Relaxed structures: CdHgSTe

A uniaxial stress strained CdHgSTe along [0001]. Positive strain is tensile. Indices refer to the conventional cell of the ordered crystal (P3m1). The atoms and the rest of the lattice relaxed, so that the only stress is the imposed one.

CdHgSTe (P3m1), -1.2% uniaxial strain along [0001], relaxed in PBEsol (GPAW):
{"group": "P3m1", "cell": {"a": 4.372, "c": 7.082}, "sites": [["Cd", "1c", "2/3", "1/3", 0.4718], ["Hg", "1b", "1/3", "2/3", 0.0254], ["S", "1b", "1/3", "2/3", 0.3845], ["Te", "1c", "2/3", "1/3", 0.8683]]}

CdHgSTe (P3m1), +1.2% uniaxial strain along [0001], relaxed in PBEsol (GPAW):
{"group": "P3m1", "cell": {"a": 4.339, "c": 7.254}, "sites": [["Cd", "1c", "2/3", "1/3", 0.4758], ["Hg", "1b", "1/3", "2/3", 0.0285], ["S", "1b", "1/3", "2/3", 0.3801], ["Te", "1c", "2/3", "1/3", 0.8656]]}

CdHgSTe (P3m1), +2.4% uniaxial strain along [0001], relaxed in PBEsol (GPAW):
{"group": "P3m1", "cell": {"a": 4.323, "c": 7.34}, "sites": [["Cd", "1c", "2/3", "1/3", 0.4775], ["Hg", "1b", "1/3", "2/3", 0.0299], ["S", "1b", "1/3", "2/3", 0.3782], ["Te", "1c", "2/3", "1/3", 0.8645]]}

CdHgSTe (P3m1), +2.4% uniaxial strain along [0001], other dimensions held, relaxed in PBEsol (GPAW):
{"group": "P3m1", "cell": {"a": 4.355, "c": 7.34}, "sites": [["Cd", "1c", "2/3", "1/3", 0.477], ["Hg", "1b", "1/3", "2/3", 0.0287], ["S", "1b", "1/3", "2/3", 0.3786], ["Te", "1c", "2/3", "1/3", 0.8658]]}
